Relaxed structures: SrZn2F6

In SrZn2F6, every Zn atom was replaced by Mg, Cu or Cd. Each began in the structure of SrZn2F6, and the atoms and the lattice relaxed within its symmetry.

SrZn2F6 (C2/m), relaxed in PBEsol (GPAW):
{"group": "C2/m", "cell": {"a": 10.25, "b": 4.011, "c": 7.378, "beta": 119.77}, "sites": [["F", "4i", 0.0188, 0, 0.6859], ["F", "4i", 0.1561, 0.5, 0.1206], ["F", "4i", 0.2172, 0.5, 0.5868], ["Sr", "2a", 0, 0, 0], ["Zn", "4i", 0.1731, 0, 0.5932]]}

SrMg2F6 (C2/m), relaxed in PBEsol (GPAW):
{"group": "C2/m", "cell": {"a": 10.012, "b": 3.926, "c": 7.33, "beta": 117.8}, "sites": [["F", "4i", 0.0163, 0, 0.682], ["F", "4i", 0.1602, 0.5, 0.1313], ["F", "4i", 0.2072, 0.5, 0.5746], ["Mg", "4i", 0.1719, 0, 0.5896], ["Sr", "2a", 0, 0, 0]]}

SrCu2F6 (C2/m), relaxed in PBEsol (GPAW):
{"group": "C2/m", "cell": {"a": 10.828, "b": 3.886, "c": 7.516, "beta": 123.55}, "sites": [["Cu", "4i", 0.1731, 0, 0.6006], ["F", "4i", 0.0036, 0, 0.321], ["F", "4i", 0.1592, 0.5, 0.1178], ["F", "4i", 0.1957, 0.5, 0.6023], ["Sr", "2a", 0, 0, 0]]}

SrCd2F6 (C2/m), relaxed in PBEsol (GPAW):
{"group": "C2/m", "cell": {"a": 11.481, "b": 4.172, "c": 7.578, "beta": 122.21}, "sites": [["Cd", "4i", 0.177, 0, 0.6138], ["F", "4i", 0.0188, 0, 0.6936], ["F", "4i", 0.1376, 0.5, 0.0811], ["F", "4i", 0.2489, 0, 0.3753], ["Sr", "2a", 0, 0, 0]]}
